Relaxed structures: SrRuO3

A uniaxial stress strained SrRuO3 along [110]. Positive strain is tensile. Indices refer to the conventional cell of the ordered crystal (I4/mcm). The atoms and the rest of the lattice relaxed, so that the only stress is the imposed one.

SrRuO3 (I4/mcm), spin-polarized, unstable to distortion according to a learned potential, relaxed in LDA (VASP):
{"group": "I4/mcm", "cell": {"a": 5.454, "c": 7.779}, "sites": [["O", "4a", 0, 0, 0.25], ["O", "8h", 0.2019, 0.2981, 0.5], ["Ru", "4c", 0, 0, 0], ["Sr", "4b", 0, 0.5, 0.25]]}

SrRuO3 (I4/mcm), -1.2% uniaxial strain along [110], spin-polarized, relaxed in LDA (VASP):
{"group": "Fmmm", "cell": {"a": 7.618, "b": 7.717, "c": 7.836}, "sites": [["O", "8f", 0.25, 0.25, 0.25], ["O", "8g", 0.2011, 0, 0], ["O", "8h", 0, 0.2008, 0.5], ["Ru", "8e", 0.25, 0.25, 0], ["Sr", "8i", 0, 0, 0.2502]]}

SrRuO3 (I4/mcm), +1.2% uniaxial strain along [110], spin-polarized, relaxed in LDA (VASP):
{"group": "Fmmm", "cell": {"a": 7.697, "b": 7.732, "c": 7.803}, "sites": [["O", "8f", 0.25, 0.25, 0.25], ["O", "8h", 0, 0.2023, 0], ["O", "8i", 0, 0, 0.2976], ["Ru", "8c", 0, 0.25, 0.25], ["Sr", "8g", 0.2499, 0, 0.5]]}

SrRuO3 (I4/mcm), +2.4% uniaxial strain along [110], spin-polarized, relaxed in LDA (VASP):
{"group": "Fmmm", "cell": {"a": 7.65, "b": 7.728, "c": 7.896}, "sites": [["O", "8f", 0.25, 0.25, 0.25], ["O", "8h", 0, 0.203, 0], ["O", "8i", 0, 0, 0.297], ["Ru", "8c", 0, 0.25, 0.25], ["Sr", "8g", 0.2496, 0, 0.5]]}

SrRuO3 (I4/mcm), +2.4% uniaxial strain along [110], other dimensions held, spin-polarized, relaxed in LDA (VASP):
{"group": "Fmmm", "cell": {"a": 7.711, "b": 7.783, "c": 7.896}, "sites": [["O", "8f", 0.25, 0.25, 0.25], ["O", "8g", 0.2029, 0, 0], ["O", "8i", 0, 0, 0.2967], ["Ru", "8d", 0.25, 0, 0.25], ["Sr", "8h", 0, 0.2498, 0.5]]}
